Nb4Se3S3 (Pm)

This crystal was derived from Nb2Se3 (P21/m) by making a 1 + 1 superlattice of Se and S (010) planes.

Method
Our DFT code relaxed the cell in r2SCAN, with our DFT code's soft PAW datasets, plane waves to 500 eV, Gaussian smearing of 0.1 eV. A copy was also relaxed with the hybrid HSE06 (our DFT code) and PBEsol (our DFT code).

Computing times, on virtual CPUs of a shared AMD EPYC server
Method | k-points | One run
r2SCAN (our DFT code) | 9×5×4 | 1.9 min on 1 CPU
r2SCAN (VASP) | 9×5×4 | not given
PBEsol (our DFT code) | 9×5×4 | 66 s on 1 CPU
r2SCAN+D3(BJ) (our DFT code) | 9×5×4 | 62 s on 2 CPUs
TASK (VASP) | 9×5×4 | not given
HSEsol+SOC (our DFT code) | 9×5×4 | 5.7 min on 16 CPUs
HSE06 (our DFT code) | 9×5×4 | 94 s on 6 CPUs
One run is the wall time to compute the 10-atom cell from scratch, at fixed geometry with those k-points, plus any analysis of its bands, orbitals and charges, which differs between methods.

The formation energy's elemental references include the S8 molecule. HSE06 tends to make a metal's bands too wide and its moments too large, so a GGA is often nearer to measurement. The density of states is a broadened average over interpolated bands, and can be 20% or more from the value at the Fermi level itself. A review of the runs doubts the density of states, as the cell's symmetry or starting geometry may have kept it from a lower structure.

Structure
data_Nb4Se3S3
_symmetry_space_group_name_H-M 'Pm'
_symmetry_Int_Tables_number 6
_cell_length_a 6.422
_cell_length_b 3.418
_cell_length_c 9.145
_cell_angle_alpha 90
_cell_angle_beta 104.1
_cell_angle_gamma 90
loop_
_atom_site_label
_atom_site_fract_x
_atom_site_fract_y
_atom_site_fract_z
S1 0.4856 0.5 0.6897
Se1 0.5291 0 0.2938
S2 0.2493 0.5 0.9957
Se2 0.713 0 0.0115
S3 0.0449 0.5 0.3444
Se3 0.98 0 0.6613
Nb1 0.8778 0.5 0.866
Nb2 0.1082 0 0.1378
Nb3 0.6883 0.5 0.4959
Nb4 0.3238 0 0.5038

Properties
Method | Formation energy (eV/atom) | Volume per atom (Å³) | Density of states within 0.4 eV of E_F (states/eV per atom)
r2SCAN | −1.132 | 19.47 | 0.46
HSE06 | −1.108 | 19.03 | 0.33
PBEsol | −1.056 | 18.46 | 0.46

It has no band gap in r2SCAN, and the states at the Fermi level are mainly Nb d. It has none in HSEsol+SOC or HSE06 either. The tight-binding model GFN1-xTB disagrees on the density of states within 0.4 eV of E_F, giving 1.05 states/eV per atom.

Stability
At 0 K, the machine-learned potential PET-MAD-S 1.6 finds it unstable, with imaginary vibration in a supercell of 80 atoms (down to 70i cm⁻¹).